Tetragonal Pb2TiSiO6 from first principles

This crystal was derived from Ca2TiSiO6 (Fm-3m) by rearranging the Si and Ti atoms into a pattern of space group P4/mmm, then replacing Ca by Pb.

Structure relaxed by PBE in the program GPAW. Also run on that structure: mBJ (VASP) and PBEsol (VASP). Relaxed separately: the machine-learned potential SevenNet-l3i5.

Computing times, on virtual CPUs of a shared server
Method | k-points | One run
PBE (GPAW) | 5×5×6 | 5.1 min on 2 CPUs
PBEsol (VASP) | 5×5×6 | not given
mBJ (VASP) | 5×5×6 | not given
SevenNet-l3i5 | n/a | under 1 s on 1 CPU
One run is the wall time to compute the 10-atom cell from scratch, at fixed geometry with those k-points, plus any analysis of its bands, orbitals and charges, which differs between methods.

A machine-learned potential finds that this structure, once disturbed, distorts and gains at least 33 meV per atom. Spin-orbit coupling is left out of the properties listed below, though the crystal holds Pb.

data_Pb2TiSiO6
_symmetry_space_group_name_H-M 'P4/mmm'
_symmetry_Int_Tables_number 123
_cell_length_a 5.401
_cell_length_b 5.401
_cell_length_c 3.943
_cell_angle_alpha 90
_cell_angle_beta 90
_cell_angle_gamma 90
loop_
_atom_site_label
_atom_site_fract_x
_atom_site_fract_y
_atom_site_fract_z
O1 0.2379 0.2379 0
O2 0 0 0.5
O3 0.5 0.5 0.5
Si1 0 0 0
Ti1 0.5 0.5 0
Pb1 0 0.5 0.5

Ti has 6 O at 1.97 to 2.00 Å; Si has 6 O at 1.82 to 1.97 Å.

Property | Method and value
Band gap (eV) | PBE gives 1.48, mBJ gives 1.88, PBEsol gives 1.48
Formation energy (eV/atom) | PBE gives −2.017, SevenNet-l3i5 gives −2.068
Volume per atom (Å³) | PBE gives 11.50, SevenNet-l3i5 gives 11.50
Bulk modulus (GPa) | SevenNet-l3i5 gives 196
Harmonic-mean hole mass (m_e) | mBJ gives 0.52, PBEsol gives 0.42

In PBE the gap is direct; the valence edge is mainly O p and Pb s; the conduction edge is mainly Ti d.

At 0 K, SevenNet-l3i5 finds it unstable, with imaginary vibration at the zone centre (down to 282i cm⁻¹).